Orthorhombic TaMo2W6 from first principles

This crystal was modelled from TaW8 (I4/mmm) by replacing 25% of the W by Mo in an ordered pattern.

Structure relaxed by r2SCAN in the program VASP. Relaxed separately: PBEsol (Quantum ESPRESSO) and the machine-learned potential SevenNet-0.

Computing times, on virtual CPUs of a shared AMD EPYC server
Method | k-points | One run
r2SCAN (VASP) | 9×9×9 | not given
r2SCAN (GPAW) | 9×9×9 | 13 min on 8 CPUs
PBEsol (Quantum ESPRESSO) | 9×9×9 | not given
SevenNet-0 | n/a | under 1 s on 1 CPU
One run is the wall time to compute the 9-atom cell from scratch, at fixed geometry with those k-points, plus any analysis of its bands, orbitals and charges, which differs between methods.

The density of states is a broadened average over interpolated bands, and can be 20% or more from the value at the Fermi level itself.

The crystal is orthorhombic (Imm2). Its primitive cell in JSON:
{"lattice_angstrom": [[0.0, 0.0, -3.177], [4.7746, -4.7739, -1.5885], [-4.7746, -4.7739, 1.5885]], "species": ["Ta", "W", "W", "W", "W", "W", "W", "Mo", "Mo"], "fractional": [[0.9989, 0.0011, 0.9989], [0.669, 0.9999, 0.3378], [0.669, 0.6622, 0.0001], [0.666, 0.334, 0.666], [0.3339, 0.6661, 0.3339], [0.0001, 0.666, 0.6662], [0.0001, 0.3338, 0.334], [0.3315, 0.9999, 0.663], [0.3315, 0.337, 0.0001]]}

Property | r2SCAN | PBEsol | SevenNet-0
Formation energy (eV/atom) | −0.062 | −0.063 | −0.098
Volume per atom (Å³) | 16.09 | 15.76 | 16.34
Bulk modulus (GPa) | n/a | n/a | 268
Density of states within 0.4 eV of E_F (states/eV per atom) | 0.39 | 0.43 | n/a

It has no band gap in r2SCAN, and the states at the Fermi level are mainly W d and Mo d.

At 0 K, SevenNet-0 finds no imaginary vibration in a supercell of 18 atoms. Its r2SCAN energy of mixing from TaW8 and TaMo8 in the I4/mmm structure is −8 meV/atom.